Relaxed structures: HfWO5

One point defect at a time was put into strained HfWO5: W vacancy; H interstitial. The perfect cell has 28 atoms. Its lattice was held, and the atoms relaxed.

HfWO5 (Pm), under -1% of biaxial strain in the (001) plane (on the ordered crystal's own axes), relaxed in PBEsol (VASP):
{"group": "Pm", "cell": {"a": 3.836, "b": 3.757, "c": 6.576, "beta": 98.36}, "sites": [["Hf", "1a", 0.6959, 0, 0.7886], ["O", "1a", 0.2416, 0, 0.9094], ["O", "1a", 0.3938, 0, 0.4913], ["O", "1a", 0.7955, 0, 0.1627], ["O", "1b", 0.3149, 0.5, 0.2056], ["O", "1b", 0.7741, 0.5, 0.7252], ["W", "1a", 0.2842, 0, 0.2173]]}

A neutral H interstitial in HfWO5 (Pm), under -1% of biaxial strain in the (001) plane (on the ordered crystal's own axes), 28-atom cell, relaxed in PBEsol (VASP):
29
Lattice="0 -7.5136 0 2.8518 -3.7568 6.5185 -4.821 0 6.4851" pbc="T T T"
O 1.066 -7.477 3.149
O 1.066 -3.835 3.149
O -1.65 -5.656 4.616
O -1.753 -1.899 4.662
Hf 1.843 -7.577 5.09
Hf -1.978 -7.514 5.104
Hf -1.978 -3.799 5.104
Hf 1.843 -3.736 5.09
O -3.879 -7.558 5.808
O 0.001 -7.505 5.799
O -3.879 -3.755 5.808
O 0.001 -3.807 5.799
O -1.968 -7.525 7.404
O -1.968 -3.787 7.404
O 1.867 -7.524 7.474
O 1.867 -3.788 7.474
O -0.071 -9.413 7.739
O -3.922 -5.656 7.729
W -3.905 -7.531 7.837
O -0.072 -5.656 7.78
W -3.905 -3.782 7.837
O -3.898 -1.899 7.816
W -0.072 -7.535 7.867
W -0.072 -3.778 7.867
O -0.03 -7.547 9.648
O -0.03 -3.766 9.648
O -2.32 -5.656 11.032
H -1.335 -5.656 11.091
O -2.639 -9.413 11.199
